Relaxed structures: HfTa4Nb2C7

One point defect at a time was put into HfTa4Nb2C7: C vacancy (next to 2 Nb and 4 Ta); Ta-on-Nb antisite; Ta vacancy (site 2 of 2). The perfect cell has 28 atoms. Its lattice was held, and the atoms relaxed.

A neutral C vacancy (next to 2 Nb and 4 Ta) in HfTa4Nb2C7 (C2/m), 28-atom cell, relaxed in r2SCAN:
27
Lattice="0 -6.3469 0 6.9237 1.5867 -0.0016 -2.9169 3.1735 7.2164" pbc="T T T"
C 6.92 -3.17 0
Ta 4.832 -3.185 0.471
Ta 4.69 0.012 0.515
C 2.554 -0.001 1.016
Ta 0.421 -0.011 1.547
Ta 0.299 -3.163 1.56
C 5.121 -1.593 2.005
C 5.111 1.59 2.005
Nb 2.932 -1.538 2.615
Nb 2.908 1.53 2.617
C 0.753 -1.595 3.055
C 0.743 1.595 3.059
Hf -1.437 -1.578 3.613
Hf 5.459 3.164 3.601
C 3.267 -3.177 4.131
C 3.258 0.001 4.118
Nb 1.118 -3.17 4.632
Nb 1.08 0.001 4.634
C -1.099 -3.177 5.235
C -1.108 0.006 5.221
Ta 3.601 -1.606 5.682
Ta 3.616 1.604 5.668
C 1.435 -1.583 6.206
C 1.451 1.583 6.201
Ta -0.752 -1.622 6.687
Ta -0.711 1.631 6.677
C 4.006 3.169 7.211

A neutral C vacancy (next to 2 Nb and 4 Ta) in HfTa4Nb2C7 (C2/m), 28-atom cell, relaxed in PBEsol:
27
Lattice="0 -6.3104 0 6.8811 1.5776 0.0002 -2.8971 3.1552 7.1734" pbc="T T T"
C 6.879 -3.151 0.003
Ta 4.799 -3.166 0.47
Ta 4.666 0.01 0.51
C 2.539 0 1.016
Ta 0.413 -0.009 1.538
Ta 0.296 -3.145 1.552
C 5.085 -1.584 1.996
C 5.076 1.582 1.997
Nb 2.917 -1.526 2.601
Nb 2.895 1.52 2.605
C 0.753 -1.585 3.043
C 0.744 1.586 3.045
Hf -1.429 -1.57 3.591
Hf 5.427 3.147 3.581
C 3.244 -3.159 4.101
C 3.237 0.002 4.093
Nb 1.109 -3.152 4.602
Nb 1.072 0 4.611
C -1.087 -3.159 5.201
C -1.096 0.006 5.188
Ta 3.583 -1.595 5.646
Ta 3.601 1.592 5.637
C 1.427 -1.574 6.165
C 1.442 1.574 6.16
Ta -0.745 -1.615 6.647
Ta -0.709 1.622 6.639
C 3.984 3.15 7.171

A neutral Ta-on-Nb antisite in HfTa4Nb2C7 (C2/m), 28-atom cell, relaxed in r2SCAN:
28
Lattice="0 -6.3469 0 6.9237 1.5867 -0.0016 -2.9169 3.1735 7.2164" pbc="T T T"
C 0 -4.761 0.001
C 0 -1.587 0.001
Ta 4.705 -3.174 0.499
Ta 4.706 0.001 0.514
C 2.551 -3.172 1.019
C 2.547 -0.001 1.016
Ta 0.395 -3.179 1.53
Ta 0.4 0.003 1.546
C 5.121 -1.587 2.006
C 5.122 1.587 2.007
Nb 2.901 -1.58 2.573
Nb 2.902 1.576 2.566
C 0.739 -1.6 3.077
C 0.737 1.6 3.08
Hf 5.455 -3.176 3.602
Hf 5.464 0.001 3.606
C 3.271 -0.001 4.149
C 3.253 -3.172 4.155
Ta 1.105 -3.175 4.636
Nb 1.109 0.002 4.639
C -1.098 -3.175 5.2
C -1.115 0.002 5.208
Ta 3.62 -1.577 5.687
Ta 3.614 1.581 5.676
C 1.457 -1.599 6.185
C 1.456 1.598 6.186
Ta -0.703 -1.584 6.714
Ta -0.703 1.588 6.713

A neutral Ta-on-Nb antisite in HfTa4Nb2C7 (C2/m), 28-atom cell, relaxed in PBEsol:
28
Lattice="0 -6.3104 0 6.8811 1.5776 0.0002 -2.8971 3.1552 7.1734" pbc="T T T"
C 0 -4.733 0.001
C 0 -1.577 0.001
Ta 4.684 -3.156 0.496
Ta 4.684 0.001 0.508
C 2.537 -3.154 1.018
C 2.534 -0.001 1.017
Ta 0.387 -3.159 1.525
Ta 0.391 0.002 1.538
C 5.085 -1.578 1.998
C 5.086 1.578 1.998
Nb 2.89 -1.574 2.558
Nb 2.89 1.571 2.554
C 0.739 -1.587 3.062
C 0.737 1.588 3.064
Hf 5.425 -3.157 3.584
Hf 5.431 0.001 3.586
C 3.235 -3.154 4.124
C 3.248 -0.001 4.12
Ta 1.093 -3.156 4.611
Nb 1.097 0.001 4.613
C -1.088 -3.156 5.169
C -1.101 0.001 5.175
Ta 3.603 -1.571 5.649
Ta 3.598 1.574 5.643
C 1.448 -1.587 6.147
C 1.447 1.587 6.148
Ta -0.703 -1.575 6.676
Ta -0.702 1.578 6.675

A neutral Ta vacancy (site 2 of 2) in HfTa4Nb2C7 (C2/m), 28-atom cell, relaxed in r2SCAN:
27
Lattice="0 -6.3469 0 6.9237 1.5867 -0.0016 -2.9169 3.1735 7.2164" pbc="T T T"
Ta 4.853 -3.146 0.523
Ta 4.777 -0.032 0.493
C 2.599 -3.179 1
C 2.547 -0.001 1.018
Ta 0.388 -0.001 1.551
C 5.016 -1.585 2.007
C 5.116 1.589 2.005
Nb 2.803 -1.615 2.535
Nb 2.851 1.618 2.581
C 0.751 -1.539 3.132
C 0.777 1.534 3.129
Hf 5.48 -0.013 3.548
Hf -1.43 -4.736 3.556
C 3.257 -3.185 4.131
C 3.255 0.01 4.146
Nb 1.066 -3.165 4.597
Nb 1.092 0.012 4.742
C -1.113 -3.173 5.191
C -1.1 -0.001 5.207
Ta 3.637 -1.598 5.577
Ta 3.682 1.584 5.725
C 1.471 -1.589 6.205
C 1.459 1.594 6.211
Ta -0.762 -1.566 6.779
Ta -0.772 1.551 6.767
C 4.017 -0.04 7.168
C 3.996 3.219 7.164

A neutral Ta vacancy (site 2 of 2) in HfTa4Nb2C7 (C2/m), 28-atom cell, relaxed in PBEsol:
27
Lattice="0 -6.3104 0 6.8811 1.5776 0.0002 -2.8971 3.1552 7.1734" pbc="T T T"
Ta 4.806 -3.129 0.517
Ta 4.742 -0.027 0.494
C 2.572 -3.16 1.002
C 2.534 -0.001 1.018
Ta 0.382 0 1.539
C 4.994 -1.576 1.997
C 5.079 1.579 1.996
Nb 2.8 -1.602 2.533
Nb 2.849 1.603 2.564
C 0.749 -1.539 3.104
C 0.771 1.534 3.102
Hf -1.424 -4.712 3.541
Hf 5.444 -0.012 3.538
C 3.237 -3.165 4.106
C 3.235 0.008 4.116
Nb 1.062 -3.153 4.579
Nb 1.089 0.008 4.699
C -1.101 -3.154 5.162
C -1.089 -0.001 5.172
Ta 3.613 -1.586 5.559
Ta 3.653 1.577 5.682
C 1.461 -1.579 6.166
C 1.449 1.584 6.169
Ta -0.747 -1.559 6.729
Ta -0.759 1.548 6.719
C 3.994 -0.032 7.137
C 3.976 3.192 7.136
